Crystal record: La3CuAl3Ge2 (P-62m)

This crystal was modelled from La3AgAl3Ge2 (P-62m) by replacing Ag by Cu.

Method
r2SCAN: meta-GGA DFT (our DFT code), gave the structure
HSE06: hybrid DFT (our DFT code), relaxed for itself

Computing times, on virtual CPUs of a shared AMD EPYC server
Method | k-points | One run
r2SCAN (our DFT code) | 5×5×7 | 36 s on 1 CPU
HSE06 (our DFT code) | 5×5×7 | 62 s on 4 CPUs
HISS+SOC (our DFT code) | 5×5×7 | 3.4 min on 16 CPUs
One run is the wall time to compute the 9-atom cell from scratch, at fixed geometry with those k-points, plus any analysis of its bands, orbitals and charges, which differs between methods.

The resistivity is only the part that phonons cause in a perfect, ordered crystal, by the Boltzmann equation with harmonic phonons and no thermal expansion. In tests, half of 74 compounds measured 1.1 to 2 times r2SCAN's value, or 1.2 to 2.1 times PBEsol's, in part from their defects. A quarter measured more, carbides often several times as much, and a few about a third less than was computed. With a mean free path under about 3 nm a real metal's resistivity begins to saturate. That is left out, and may be why PBEsol puts titanium's and vanadium's about 25% high. Vanadium's is 60% high in r2SCAN, which makes its coupling too strong. The mean over directions is the inverse of the mean conductivity, and is near a polycrystal's value. HSE06 tends to make a metal's bands too wide and its moments too large, so a GGA is often nearer to measurement.

Structure
The crystal is hexagonal (P-62m). Its primitive cell in fractional coordinates:
a, b, c = 7.345, 7.345, 4.368 Å; α, β, γ = 90°, 90°, 120°
Al 0 0.2203 0.5
Al 0.2203 0 0.5
Al 0.7797 0.7797 0.5
Ge 0.6667 0.3333 0.5
Ge 0.3333 0.6667 0.5
Cu 0 0 0
La 0 0.5975 0
La 0.5975 0 0
La 0.4025 0.4025 0

Properties
Property | r2SCAN | HSE06
Formation energy (eV/atom) | −0.660 | −0.690
Volume per atom (Å³) | 22.68 | 22.62
Resistivity from phonons at 300 K (mean over directions), in μΩ cm | 119 | n/a

It has no band gap in r2SCAN, and the states at the Fermi level are mainly La d and Al p. It has none in HSE06 or HISS+SOC either. LDA in the program GPAW has no result, as it didn't converge within the allowed steps. SCAN in the program GPAW has no result, as it didn't converge within the allowed steps.

Stability
At 0 K, r2SCAN finds no imaginary vibration in a supercell of 108 atoms.